Relaxed structures: Au2Ag

One point defect at a time was put into Au2Ag: Ag vacancy; O interstitial; B interstitial. The perfect cell has 27 atoms. Its lattice was held, and the atoms relaxed.

A neutral Ag vacancy in Au2Ag (I4/mmm), 27-atom cell, relaxed in r2SCAN:
{"group": "I4/mmm", "cell": {"a": 8.71, "c": 12.41}, "sites": [["Ag", "8h", 0.1673, 0.1673, 0.5], ["Ag", "8i", 0, 0.3259, 0], ["Au", "4e", 0, 0, 0.3337], ["Au", "16m", 0.1642, 0.1642, 0.164], ["Au", "16n", 0, 0.3342, 0.335]]}

A neutral Ag vacancy in Au2Ag (I4/mmm), 27-atom cell, relaxed in PBEsol:
{"group": "I4/mmm", "cell": {"a": 8.61, "c": 12.267}, "sites": [["Ag", "8h", 0.1672, 0.1672, 0.5], ["Ag", "8i", 0, 0.3268, 0], ["Au", "4e", 0, 0, 0.3338], ["Au", "16m", 0.1644, 0.1644, 0.1643], ["Au", "16n", 0, 0.334, 0.3347]]}

A neutral O interstitial in Au2Ag (I4/mmm), 27-atom cell, relaxed in r2SCAN:
{"group": "I4/mmm", "cell": {"a": 8.71, "c": 12.41}, "sites": [["Ag", "2b", 0, 0, 0.5], ["Ag", "8h", 0.181, 0.181, 0], ["Ag", "8j", 0, 0.3344, 0.5], ["Au", "4e", 0, 0, 0.1822], ["Au", "16m", 0.1673, 0.1673, 0.3349], ["Au", "16n", 0, 0.3337, 0.1655], ["O", "2a", 0, 0, 0]]}

A neutral O interstitial in Au2Ag (I4/mmm), 27-atom cell, relaxed in PBEsol:
{"group": "I4/mmm", "cell": {"a": 8.61, "c": 12.267}, "sites": [["Ag", "2b", 0, 0, 0.5], ["Ag", "8h", 0.1807, 0.1807, 0], ["Ag", "8j", 0, 0.3345, 0.5], ["Au", "4e", 0, 0, 0.1815], ["Au", "16m", 0.1672, 0.1672, 0.3349], ["Au", "16n", 0, 0.3334, 0.1657], ["O", "2a", 0, 0, 0]]}

A neutral B interstitial in Au2Ag (I4/mmm), 27-atom cell, relaxed in r2SCAN:
{"group": "I4mm", "cell": {"a": 8.71, "c": 12.41}, "sites": [["Ag", "2a", 0, 0, 0.6572], ["Ag", "8c", 0.1672, 0.1672, 0.1669], ["Ag", "8d", 0, 0.3341, 0.6659], ["Au", "2a", 0, 0, 0.0123], ["Au", "2a", 0, 0, 0.3308], ["Au", "8c", 0.167, 0.167, 0.5004], ["Au", "8c", 0.1739, 0.1739, 0.8309], ["Au", "8d", 0, 0.3328, 0.3318], ["Au", "8d", 0, 0.335, 0.0028], ["B", "2a", 0, 0, 0.8388]]}

A neutral B interstitial in Au2Ag (I4/mmm), 27-atom cell, relaxed in PBEsol:
{"group": "I4mm", "cell": {"a": 8.61, "c": 12.267}, "sites": [["Ag", "2a", 0, 0, 0.6582], ["Ag", "8c", 0.1671, 0.1671, 0.1668], ["Ag", "8d", 0, 0.3342, 0.6659], ["Au", "2a", 0, 0, 0.0115], ["Au", "2a", 0, 0, 0.3311], ["Au", "8c", 0.1666, 0.1666, 0.5006], ["Au", "8c", 0.1742, 0.1742, 0.8313], ["Au", "8d", 0, 0.3327, 0.332], ["Au", "8d", 0, 0.3347, 0.0022], ["B", "2a", 0, 0, 0.8375]]}
